Relaxed structures: CdSe

Superlattices of CdSe and HgSe were built with (001) interfaces. Each has n planes of Cd and then n of Hg, and n was varied. Each stands free: its atoms and lattice relaxed, so the two kinds of layer share one in-plane lattice. The two pure crystals are given unstrained, in the same structure.

CdSe (Fm-3m), relaxed in LDA (GPAW):
{"group": "Fm-3m", "cell": {"a": 5.558}, "sites": [["Cd", "4a", 0, 0, 0], ["Se", "4b", 0, 0, 0.5]]}

CdHgSe2 (P4/mmm), 1 + 1 superlattice, unstable to distortion according to a learned potential, relaxed in r2SCAN (VASP):
{"group": "P4/mmm", "cell": {"a": 4.042, "c": 5.729}, "sites": [["Cd", "1d", 0.5, 0.5, 0.5], ["Hg", "1a", 0, 0, 0], ["Se", "1b", 0, 0, 0.5], ["Se", "1c", 0.5, 0.5, 0]]}

CdHgSe2 (P4/mmm), 1 + 1 superlattice, unstable to distortion according to a learned potential, relaxed in PBEsol (Quantum ESPRESSO):
{"group": "P4/mmm", "cell": {"a": 3.991, "c": 5.674}, "sites": [["Cd", "1d", 0.5, 0.5, 0.5], ["Hg", "1a", 0, 0, 0], ["Se", "1b", 0, 0, 0.5], ["Se", "1c", 0.5, 0.5, 0]]}

CdHgSe2 (P4/mmm), 1 + 1 superlattice, unstable to distortion according to a learned potential, relaxed in LDA (GPAW):
{"group": "P4/mmm", "cell": {"a": 3.951, "c": 5.6}, "sites": [["Cd", "1d", 0.5, 0.5, 0.5], ["Hg", "1a", 0, 0, 0], ["Se", "1b", 0, 0, 0.5], ["Se", "1c", 0.5, 0.5, 0]]}

CdHgSe2 (P4/nmm), 2 + 2 superlattice, unstable to distortion according to a learned potential, relaxed in r2SCAN (VASP):
{"group": "P4/nmm", "origin": 2, "cell": {"a": 4.01, "c": 11.7}, "sites": [["Cd", "2c", 0.25, 0.25, 0.623], ["Hg", "2c", 0.25, 0.25, 0.1276], ["Se", "2c", 0.25, 0.25, 0.3803], ["Se", "2c", 0.25, 0.25, 0.8689]]}

CdHgSe2 (P4/nmm), 2 + 2 superlattice, unstable to distortion according to a learned potential, relaxed in PBEsol (Quantum ESPRESSO):
{"group": "P4/nmm", "origin": 2, "cell": {"a": 3.973, "c": 11.488}, "sites": [["Cd", "2c", 0.25, 0.25, 0.6235], ["Hg", "2c", 0.25, 0.25, 0.1268], ["Se", "2c", 0.25, 0.25, 0.3796], ["Se", "2c", 0.25, 0.25, 0.8698]]}

CdHgSe2 (P4/mmm), 3 + 3 superlattice, unstable to distortion according to a learned potential, relaxed in r2SCAN (VASP):
{"group": "P4/mmm", "cell": {"a": 4.013, "c": 17.498}, "sites": [["Cd", "1b", 0, 0, 0.5], ["Cd", "2h", 0.5, 0.5, 0.3366], ["Hg", "1c", 0.5, 0.5, 0], ["Hg", "2g", 0, 0, 0.1688], ["Se", "1a", 0, 0, 0], ["Se", "1d", 0.5, 0.5, 0.5], ["Se", "2g", 0, 0, 0.3382], ["Se", "2h", 0.5, 0.5, 0.1735]]}

CdHgSe2 (P4/mmm), 3 + 3 superlattice, unstable to distortion according to a learned potential, relaxed in PBEsol (Quantum ESPRESSO):
{"group": "P4/mmm", "cell": {"a": 3.978, "c": 17.18}, "sites": [["Cd", "1b", 0, 0, 0.5], ["Cd", "2h", 0.5, 0.5, 0.3356], ["Hg", "1c", 0.5, 0.5, 0], ["Hg", "2g", 0, 0, 0.1682], ["Se", "1a", 0, 0, 0], ["Se", "1d", 0.5, 0.5, 0.5], ["Se", "2g", 0, 0, 0.337], ["Se", "2h", 0.5, 0.5, 0.172]]}

CdHgSe2 (P4/nmm), 4 + 4 superlattice, unstable to distortion according to a learned potential, relaxed in r2SCAN (VASP):
{"group": "P4/nmm", "origin": 2, "cell": {"a": 4.02, "c": 23.231}, "sites": [["Cd", "2c", 0.25, 0.25, 0.4386], ["Cd", "2c", 0.25, 0.25, 0.6843], ["Hg", "2c", 0.25, 0.25, 0.1899], ["Hg", "2c", 0.25, 0.25, 0.9379], ["Se", "2c", 0.25, 0.25, 0.0642], ["Se", "2c", 0.25, 0.25, 0.3169], ["Se", "2c", 0.25, 0.25, 0.5612], ["Se", "2c", 0.25, 0.25, 0.8075]]}

CdHgSe2 (P4/nmm), 4 + 4 superlattice, unstable to distortion according to a learned potential, relaxed in PBEsol (Quantum ESPRESSO):
{"group": "P4/nmm", "origin": 2, "cell": {"a": 3.986, "c": 22.808}, "sites": [["Cd", "2c", 0.25, 0.25, 0.4383], ["Cd", "2c", 0.25, 0.25, 0.6852], ["Hg", "2c", 0.25, 0.25, 0.1893], ["Hg", "2c", 0.25, 0.25, 0.9378], ["Se", "2c", 0.25, 0.25, 0.0638], ["Se", "2c", 0.25, 0.25, 0.3158], ["Se", "2c", 0.25, 0.25, 0.5616], ["Se", "2c", 0.25, 0.25, 0.8086]]}

HgSe (Fm-3m), unstable to distortion according to a learned potential, relaxed in LDA (GPAW):
{"group": "Fm-3m", "cell": {"a": 5.624}, "sites": [["Hg", "4a", 0, 0, 0], ["Se", "4b", 0, 0, 0.5]]}
